Relaxed structures: TiCrAlC

Films of TiCrAlC with (11-20) faces were cut to different thicknesses. Each has the bulk's composition, and bare surfaces. Indices refer to the conventional cell of the ordered crystal (P-6m2). The in-plane lattice was held at the bulk's, and all atoms relaxed.

TiCrAlC (P-6m2), relaxed in r2SCAN+rVV10:
{"group": "P-6m2", "cell": {"a": 2.925, "c": 13.157}, "sites": [["Al", "1a", 0, 0, 0], ["Al", "1d", "1/3", "2/3", 0.5], ["C", "2i", "2/3", "1/3", 0.2347], ["Cr", "2h", "1/3", "2/3", 0.1575], ["Ti", "2g", 0, 0, 0.3263]]}

The (11-20) surface of TiCrAlC (P-6m2), 4.4 Å film, relaxed in r2SCAN:
24
Lattice="13.178 0 0 0 5.0764 0 0 0 15.9172" pbc="T T F"
Al 6.589 0.912 6.521
Ti 4.344 2.727 6.469
Ti 8.834 2.727 6.469
C 3.113 4.275 6.537
C 10.065 4.275 6.537
Al 0 2.31 6.636
Cr 2.011 0.698 6.956
Cr 11.167 0.698 6.956
Ti 4.399 0.071 7.959
Ti 8.779 0.071 7.959
C 3.28 1.806 7.959
C 9.898 1.806 7.959
Cr 2.187 3.357 7.959
Cr 10.991 3.357 7.959
Al 6.589 3.487 7.959
Al 0 4.643 7.959
Cr 2.011 0.698 8.961
Cr 11.167 0.698 8.961
Al 0 2.31 9.281
Al 6.589 0.912 9.396
Ti 4.344 2.727 9.448
Ti 8.834 2.727 9.448
C 3.113 4.275 9.38
C 10.065 4.275 9.38

The (11-20) surface of TiCrAlC (P-6m2), 4.4 Å film, relaxed in PBEsol:
24
Lattice="13.1099 0 0 0 5.0528 0 0 0 15.9172" pbc="T T F"
Al 6.555 0.885 6.513
Ti 4.321 2.706 6.472
Ti 8.789 2.706 6.472
C 3.106 4.26 6.543
C 10.004 4.26 6.543
Al 0 2.319 6.631
Cr 2.01 0.704 6.958
Cr 11.1 0.704 6.958
Ti 4.383 0.063 7.959
Ti 8.727 0.063 7.959
C 3.279 1.799 7.959
C 9.831 1.799 7.959
Cr 2.182 3.344 7.959
Cr 10.928 3.344 7.959
Al 6.555 3.442 7.959
Al 0 4.637 7.959
Cr 2.01 0.704 8.959
Cr 11.1 0.704 8.959
Al 0 2.319 9.286
Al 6.555 0.885 9.404
Ti 4.321 2.706 9.445
Ti 8.789 2.706 9.445
C 3.106 4.26 9.374
C 10.004 4.26 9.374

The (11-20) surface of TiCrAlC (P-6m2), 4.4 Å film, relaxed in r2SCAN+rVV10:
24
Lattice="13.1566 0 0 0 5.0663 0 0 0 15.9172" pbc="T T F"
Al 6.578 0.902 6.519
Ti 4.336 2.719 6.466
Ti 8.82 2.719 6.466
C 3.108 4.268 6.536
C 10.049 4.268 6.536
Al 0 2.313 6.634
Cr 2.007 0.699 6.956
Cr 11.149 0.699 6.956
Ti 4.393 0.068 7.959
Ti 8.764 0.068 7.959
C 3.277 1.802 7.959
C 9.879 1.802 7.959
Cr 2.182 3.35 7.959
Cr 10.974 3.35 7.959
Al 6.578 3.471 7.959
Al 0 4.639 7.959
Cr 2.007 0.699 8.962
Cr 11.149 0.699 8.962
Al 0 2.313 9.283
Al 6.578 0.902 9.398
C 3.108 4.268 9.381
C 10.049 4.268 9.381
Ti 4.336 2.719 9.451
Ti 8.82 2.719 9.451

The (11-20) surface of TiCrAlC (P-6m2), 5.8 Å film, relaxed in r2SCAN:
32
Lattice="13.178 0 0 0 5.0764 0 0 0 17.3758" pbc="T T F"
Ti 4.181 2.716 6.389
Ti 8.997 2.716 6.389
Al 0 2.534 6.474
C 2.984 4.334 6.565
C 10.194 4.334 6.565
Al 6.589 1.048 6.668
Cr 1.82 0.684 7.005
Cr 11.358 0.684 7.005
Al 6.589 3.487 7.789
Ti 4.335 0.03 7.928
Ti 8.843 0.03 7.928
C 3.208 1.727 7.868
C 9.97 1.727 7.868
Cr 2.15 3.301 8.034
Cr 11.028 3.301 8.034
Al 0 4.573 8.34
Al 0 2.035 9.036
Cr 2.15 0.763 9.342
Cr 11.028 0.763 9.342
Ti 4.335 2.568 9.448
Ti 8.843 2.568 9.448
C 3.208 4.265 9.508
C 9.97 4.265 9.508
Al 6.589 0.949 9.587
Cr 1.82 3.222 10.371
Cr 11.358 3.222 10.371
Al 6.589 3.586 10.708
C 2.984 1.796 10.81
C 10.194 1.796 10.81
Al 0 5.073 10.902
Ti 4.181 0.178 10.986
Ti 8.997 0.178 10.986

The (11-20) surface of TiCrAlC (P-6m2), 5.8 Å film, relaxed in PBEsol:
32
Lattice="13.1099 0 0 0 5.0528 0 0 0 17.3758" pbc="T T F"
Ti 4.145 2.668 6.404
Ti 8.965 2.668 6.404
Al 0 2.523 6.493
C 2.981 4.312 6.559
C 10.129 4.312 6.559
Al 6.555 1.021 6.669
Cr 1.848 0.697 6.954
Cr 11.262 0.697 6.954
Al 6.555 3.454 7.789
Ti 4.315 0.021 7.945
Ti 8.795 0.021 7.945
C 3.177 1.709 7.895
C 9.933 1.709 7.895
Cr 2.141 3.302 8.021
Cr 10.969 3.302 8.021
Al 0 4.637 8.27
Al 0 2.11 9.105
Cr 2.141 0.776 9.355
Cr 10.969 0.776 9.355
Ti 4.315 2.547 9.431
Ti 8.795 2.547 9.431
C 3.177 4.235 9.48
C 9.933 4.235 9.48
Al 6.555 0.928 9.587
Cr 1.848 3.224 10.422
Cr 11.262 3.224 10.422
Al 6.555 3.548 10.707
C 2.981 1.785 10.816
C 10.129 1.785 10.816
Al 0 5.049 10.883
Ti 4.145 0.142 10.971
Ti 8.965 0.142 10.971

The (11-20) surface of TiCrAlC (P-6m2), 5.8 Å film, relaxed in r2SCAN+rVV10:
32
Lattice="13.1566 0 0 0 5.0663 0 0 0 17.3758" pbc="T T F"
Ti 4.171 2.707 6.387
Ti 8.985 2.707 6.387
Al 0 2.549 6.466
C 2.974 4.326 6.564
C 10.183 4.326 6.564
Al 6.578 1.035 6.66
Cr 1.809 0.685 7.006
Cr 11.348 0.685 7.006
Al 6.578 3.472 7.791
Ti 4.328 0.029 7.927
Ti 8.829 0.029 7.927
C 3.201 1.724 7.87
C 9.955 1.724 7.87
Cr 2.145 3.296 8.034
Cr 11.012 3.296 8.034
Al 0 4.562 8.354
Al 0 2.029 9.022
Cr 2.145 0.763 9.342
Cr 11.012 0.763 9.342
Ti 4.328 2.562 9.449
Ti 8.829 2.562 9.449
C 3.201 4.257 9.506
C 9.955 4.257 9.506
Al 6.578 0.939 9.585
Cr 1.809 3.218 10.37
Cr 11.348 3.218 10.37
Al 6.578 3.568 10.716
C 2.974 1.793 10.811
C 10.183 1.793 10.811
Al 0 0.015 10.91
Ti 4.171 0.174 10.988
Ti 8.985 0.174 10.988

The (11-20) surface of TiCrAlC (P-6m2), 7.3 Å film, spin-polarized, relaxed in r2SCAN (doubtful):
40
Lattice="13.178 0 0 0 5.0764 0 0 0 18.8344" pbc="T T F"
Ti 4.21 2.602 6.362
Ti 8.968 2.602 6.362
C 3.085 4.219 6.517
C 10.093 4.219 6.517
Al 6.589 0.97 6.596
Cr 1.973 0.755 6.656
Cr 11.205 0.755 6.656
Al 0 2.533 6.756
Al 6.589 3.447 7.724
Ti 4.352 0.024 7.866
Ti 8.826 0.024 7.866
C 3.203 1.741 7.886
C 9.975 1.741 7.886
Cr 2.168 3.386 7.958
Cr 11.01 3.386 7.958
Al 0 4.918 8.04
Al 6.589 0.697 9.417
Cr 2.143 0.84 9.417
Cr 11.035 0.84 9.417
Al 0 2.46 9.417
Ti 4.418 2.551 9.417
Ti 8.76 2.551 9.417
C 3.21 4.24 9.417
C 9.968 4.24 9.417
Al 0 4.918 10.794
C 3.203 1.741 10.949
C 9.975 1.741 10.949
Cr 2.168 3.386 10.876
Cr 11.01 3.386 10.876
Ti 4.352 0.024 10.968
Ti 8.826 0.024 10.968
Al 6.589 3.447 11.111
Al 0 2.533 12.078
Cr 1.973 0.755 12.178
Cr 11.205 0.755 12.178
Al 6.589 0.97 12.239
C 3.085 4.219 12.318
C 10.093 4.219 12.318
Ti 4.21 2.602 12.472
Ti 8.968 2.602 12.472

The (11-20) surface of TiCrAlC (P-6m2), 7.3 Å film, spin-polarized, relaxed in PBEsol:
40
Lattice="13.1099 0 0 0 5.0528 0 0 0 18.8344" pbc="T T F"
Ti 4.094 2.589 6.403
Ti 9.016 2.589 6.403
C 2.997 4.264 6.516
C 10.113 4.264 6.516
Al 6.555 0.977 6.593
Al 0 2.477 6.69
Cr 1.959 0.724 6.79
Cr 11.151 0.724 6.79
Al 6.555 3.431 7.703
Ti 4.315 0.027 7.871
Ti 8.795 0.027 7.871
C 3.128 1.71 7.944
C 9.982 1.71 7.944
Cr 2.125 3.373 8.021
Cr 10.985 3.373 8.021
Al 0 4.906 8.075
Al 6.555 0.718 9.417
Cr 2.145 0.824 9.417
Cr 10.965 0.824 9.417
Al 0 2.408 9.417
Ti 4.356 2.53 9.417
Ti 8.754 2.53 9.417
C 3.197 4.234 9.417
C 9.913 4.234 9.417
Cr 2.125 3.373 10.813
Cr 10.985 3.373 10.813
Al 0 4.906 10.759
C 3.128 1.71 10.891
C 9.982 1.71 10.891
Ti 4.315 0.027 10.964
Ti 8.795 0.027 10.964
Al 6.555 3.431 11.132
Cr 1.959 0.724 12.044
Cr 11.151 0.724 12.044
Al 0 2.477 12.144
Al 6.555 0.977 12.241
C 2.997 4.264 12.318
C 10.113 4.264 12.318
Ti 4.094 2.589 12.432
Ti 9.016 2.589 12.432

The (11-20) surface of TiCrAlC (P-6m2), 7.3 Å film, spin-polarized, relaxed in r2SCAN+rVV10 (doubtful):
40
Lattice="13.1566 0 0 0 5.0663 0 0 0 18.8344" pbc="T T F"
Ti 4.22 2.578 6.378
Ti 8.936 2.578 6.378
C 3.088 4.19 6.497
C 10.069 4.19 6.497
Cr 1.98 0.751 6.601
Cr 11.177 0.751 6.601
Al 6.578 0.966 6.644
Al 0 2.533 6.747
Al 6.578 3.445 7.743
Ti 4.326 0.017 7.87
Ti 8.831 0.017 7.87
C 3.148 1.725 7.886
C 10.009 1.725 7.886
Cr 2.164 3.392 7.948
Cr 10.992 3.392 7.948
Al 0 4.934 8.041
Al 6.578 0.701 9.417
Cr 2.167 0.878 9.417
Cr 10.99 0.878 9.417
Al 0 2.466 9.417
Ti 4.419 2.554 9.417
Ti 8.737 2.554 9.417
C 3.179 4.239 9.417
C 9.977 4.239 9.417
Al 0 4.934 10.793
C 3.148 1.725 10.948
C 10.009 1.725 10.948
Cr 2.164 3.392 10.886
Cr 10.992 3.392 10.886
Ti 4.326 0.017 10.965
Ti 8.831 0.017 10.965
Al 6.578 3.445 11.092
Al 0 2.533 12.087
Cr 1.98 0.751 12.234
Cr 11.177 0.751 12.234
Al 6.578 0.966 12.191
C 3.088 4.19 12.338
C 10.069 4.19 12.338
Ti 4.22 2.578 12.456
Ti 8.936 2.578 12.456
